Relaxed structures: In6Ga2Bi

Films of In6Ga2Bi with (010) faces were cut to different thicknesses. Each has the bulk's composition, and bare surfaces. Indices refer to the conventional cell of the ordered crystal (C2/m). The in-plane lattice was held at the bulk's, and all atoms relaxed.

The (010) surface of In6Ga2Bi (C2/m), 4.7 Å film, relaxed in PBEsol:
18
Lattice="9.7641 0.0009 0 -4.515 9.6964 0 0 0 15.3471" pbc="T T F"
In 1.11 1.272 6.106
In 4.139 8.425 6.106
In 7.97 1.723 6.435
In -2.721 7.974 6.435
Bi -2.257 4.848 6.471
Ga 4.591 4.605 6.955
Ga 0.658 5.093 6.955
In 5.036 1.674 7.196
In 0.213 8.024 7.196
In 2.47 3.175 8.151
In 2.779 6.522 8.151
Ga 2.915 0.245 8.392
Ga 2.334 9.453 8.392
Bi 0 0 8.876
In -0.463 3.126 8.912
In 5.712 6.571 8.912
In 6.397 3.577 9.241
In -1.148 6.12 9.241

The (010) surface of In6Ga2Bi (C2/m), 7.0 Å film, relaxed in PBEsol:
27
Lattice="9.7641 0.0009 0 -4.515 9.6964 0 0 0 17.6942" pbc="T T F"
In 4.324 1.509 6.427
In 1.115 1.785 6.358
In 4.134 7.912 6.358
In 0.925 8.189 6.427
In 7.623 1.371 6.553
Bi -2.257 4.848 6.58
In -2.374 8.326 6.553
Ga 4.291 4.749 6.941
Ga 0.958 4.949 6.941
Bi 0 0 8.847
Ga 3.44 0.074 8.847
In 2.713 3.086 8.847
In 6.018 3.054 8.847
In -0.595 3.27 8.847
In 5.844 6.427 8.847
In -0.769 6.643 8.847
In 2.537 6.611 8.847
Ga 1.809 9.623 8.847
Ga 4.291 4.749 10.754
Ga 0.958 4.949 10.754
In 7.623 1.371 11.141
Bi -2.257 4.848 11.114
In -2.374 8.326 11.141
In 4.324 1.509 11.267
In 1.115 1.785 11.336
In 4.134 7.912 11.336
In 0.925 8.189 11.267

The (010) surface of In6Ga2Bi (C2/m), 9.4 Å film, relaxed in PBEsol:
36
Lattice="9.7641 0.0009 0 -4.515 9.6964 0 0 0 20.0414" pbc="T T F"
In 1.123 1.933 6.389
In 4.126 7.765 6.389
In 7.67 1.33 6.54
In 4.338 1.513 6.47
In 0.911 8.185 6.47
In -2.421 8.368 6.54
Bi -2.257 4.848 6.618
Ga 4.297 4.669 6.651
Ga 0.952 5.028 6.651
In 6.027 3.063 8.812
In 2.813 3.241 8.819
In 2.436 6.456 8.819
In -0.778 6.635 8.812
Bi 0 0 8.865
In -0.432 3.343 8.885
In 5.681 6.355 8.885
Ga 3.405 0.052 8.993
Ga 1.845 9.645 8.993
Ga 4.102 4.797 11.048
Ga 1.147 4.901 11.048
In 7.938 1.506 11.157
In 4.693 1.608 11.223
In 1.48 1.786 11.229
Bi -2.257 4.848 11.177
In 3.769 7.911 11.229
In 0.556 8.089 11.223
In -2.689 8.191 11.157
Bi 0 0 13.424
Ga 3.21 0.18 13.39
Ga 2.039 9.517 13.39
In -0.164 3.52 13.501
In 5.413 6.178 13.501
In 3.169 3.337 13.571
In 2.08 6.361 13.571
In 6.383 2.916 13.653
In -1.134 6.781 13.653
